Relaxed structures: Pt4Au5

Films of Pt4Au5 with (110) faces were cut to different thicknesses. Each has the bulk's composition, and bare surfaces. Indices refer to the conventional cell of the ordered crystal (I4/mmm). On the cubic axes of the simpler crystal in which Pt and Au aren't told apart, (110) is of the type {100}. The in-plane lattice was held at the bulk's, and all atoms relaxed.

The (110) surface of Pt4Au5 (I4/mmm), 6.0 Å film, relaxed in r2SCAN:
9
Lattice="6.415 0.0051 0 -1.2424 3.7892 0 0 0 17.1012" pbc="T T F"
Au 0 0 6.364
Pt 3.809 1.249 6.59
Pt 1.364 2.546 6.59
Au 1.879 0.616 8.551
Au -0.621 1.895 8.551
Au 3.293 3.178 8.551
Pt 3.809 1.249 10.512
Pt 1.364 2.546 10.512
Au 0 0 10.738

The (110) surface of Pt4Au5 (I4/mmm), 6.0 Å film, relaxed in PBEsol:
9
Lattice="6.3597 -0.0003 0 -1.2348 3.766 0 0 0 17.1012" pbc="T T F"
Au 0 0 6.393
Pt 3.781 1.24 6.61
Pt 1.344 2.526 6.61
Au 1.865 0.611 8.551
Au -0.617 1.883 8.551
Au 3.26 3.154 8.551
Pt 3.781 1.24 10.491
Pt 1.344 2.526 10.491
Au 0 0 10.708

The (110) surface of Pt4Au5 (I4/mmm), 12.1 Å film, relaxed in r2SCAN:
18
Lattice="6.415 0.0051 0 -1.2424 3.7892 0 0 0 23.1445" pbc="T T F"
Au 0 0 6.354
Pt 3.811 1.25 6.552
Pt 1.362 2.545 6.552
Au 1.92 0.63 8.546
Au -0.621 1.895 8.48
Au 3.252 3.165 8.546
Au 0 0 10.564
Pt 3.833 1.257 10.604
Pt 1.34 2.538 10.604
Pt 1.961 0.643 12.541
Pt 3.211 3.151 12.541
Au -0.621 1.895 12.581
Au 3.874 1.27 14.599
Au 1.299 2.524 14.599
Au 0 0 14.664
Pt 1.983 0.65 16.593
Pt 3.19 3.144 16.593
Au -0.621 1.895 16.79

The (110) surface of Pt4Au5 (I4/mmm), 12.1 Å film, relaxed in PBEsol:
18
Lattice="6.3597 -0.0003 0 -1.2348 3.766 0 0 0 23.1445" pbc="T T F"
Au 0 0 6.418
Pt 3.784 1.241 6.599
Pt 1.341 2.525 6.599
Au -0.617 1.883 8.515
Au 1.904 0.624 8.569
Au 3.221 3.142 8.569
Au 0 0 10.574
Pt 3.8 1.246 10.608
Pt 1.325 2.52 10.608
Pt 1.942 0.637 12.537
Pt 3.183 3.129 12.537
Au -0.617 1.883 12.57
Au 0 0 14.629
Au 3.839 1.259 14.576
Au 1.286 2.507 14.576
Pt 1.958 0.642 16.546
Pt 3.167 3.124 16.546
Au -0.617 1.883 16.726

The (110) surface of Pt4Au5 (I4/mmm), 18.1 Å film, relaxed in r2SCAN:
27
Lattice="6.415 0.0051 0 -1.2424 3.7892 0 0 0 29.1877" pbc="T T F"
Au 0 0 6.328
Pt 3.807 1.248 6.525
Pt 1.365 2.546 6.525
Au 1.92 0.629 8.52
Au -0.621 1.895 8.453
Au 3.253 3.165 8.52
Au 0 0 10.542
Pt 3.836 1.258 10.573
Pt 1.336 2.536 10.573
Pt 1.973 0.647 12.518
Pt 3.199 3.147 12.518
Au -0.621 1.895 12.555
Au 0 0 14.594
Au 3.851 1.263 14.594
Au 1.322 2.532 14.594
Au -0.621 1.895 16.633
Pt 1.973 0.647 16.669
Pt 3.199 3.147 16.669
Au 0 0 18.646
Pt 3.836 1.258 18.615
Pt 1.336 2.536 18.615
Au 1.92 0.629 20.668
Au -0.621 1.895 20.735
Au 3.253 3.165 20.668
Pt 3.807 1.248 22.662
Pt 1.365 2.546 22.662
Au 0 0 22.86

The (110) surface of Pt4Au5 (I4/mmm), 18.1 Å film, relaxed in PBEsol:
27
Lattice="6.3597 -0.0003 0 -1.2348 3.766 0 0 0 29.1877" pbc="T T F"
Au 0 0 6.418
Pt 3.78 1.239 6.599
Pt 1.345 2.526 6.599
Au -0.617 1.883 8.516
Au 1.903 0.624 8.57
Au 3.222 3.142 8.57
Au 0 0 10.579
Pt 3.804 1.247 10.603
Pt 1.321 2.519 10.603
Pt 1.952 0.64 12.54
Pt 3.173 3.126 12.54
Au -0.617 1.883 12.573
Au 0 0 14.594
Au 3.817 1.252 14.594
Au 1.308 2.514 14.594
Pt 1.952 0.64 16.648
Au -0.617 1.883 16.614
Pt 3.173 3.126 16.648
Au 0 0 18.609
Pt 3.804 1.247 18.584
Pt 1.321 2.519 18.584
Au 1.903 0.624 20.618
Au 3.222 3.142 20.618
Au -0.617 1.883 20.672
Pt 3.78 1.239 22.588
Pt 1.345 2.526 22.588
Au 0 0 22.77
